Computed properties of BaGaSb (P3m1)

The starting structure is a calculated one from the Alexandria database (agm001267779).

Method
r2SCAN: meta-GGA DFT (VASP), gave the structure
HSE06: hybrid DFT (VASP), at the r2SCAN geometry
PBEsol: plane-wave DFT (VASP), relaxed for itself

Computing times, on virtual CPUs of a shared Intel Xeon server
Method | k-points | One run
r2SCAN (VASP) | 7×7×5 | not given
PBEsol (VASP) | 7×7×5 | not given
MS2 (GPAW) | 7×7×5 | 2.4 min on 2 CPUs
mTASK (VASP) | 7×7×5 | not given
HSE06 (VASP) | 4×4×3 | not given
HSE12s (VASP) | 4×4×3 | not given
One run is the wall time to compute the 3-atom cell from scratch, at fixed geometry with those k-points, plus any analysis of its bands, orbitals and charges, which differs between methods.

Spin-orbit coupling is left out of the properties listed below, though the crystal holds Sb. The thermal expansion is from quasi-harmonic theory to first order, for the perfect crystal. Against 74 measured crystals, r2SCAN's mean coefficient was typically 10% off, and one time in ten 30% or more. PBEsol's was no worse, at 9% and 21%. The phonons were computed in supercells, with k-meshes of their own. The learned potential's expansion is only a rough guide: typically 10% off PBEsol's, and at times a third or more.

Structure
The crystal is trigonal (P3m1). Its primitive cell in extended XYZ format, in Å:
3
Lattice="4.5826 0 0 -2.2913 3.9686 0 0 0 5.3467" pbc="T T T"
Ga 0 2.646 1.95
Sb 2.291 1.323 2.997
Ba 0 0 0.009

Stability
At 0 K, r2SCAN finds no imaginary vibration at the zone centre.

Properties
Band gap (eV): r2SCAN gives 0.29, HSE06 gives 0.40, PBEsol gives 0.14
Formation energy (eV/atom): r2SCAN gives −0.835, PBEsol gives −0.719
Volume per atom (Å³): r2SCAN gives 32.41, PBEsol gives 30.98
Mean linear thermal expansion coefficient at 300 K (10⁻⁶/K): r2SCAN gives 16.0, PBEsol gives 16.5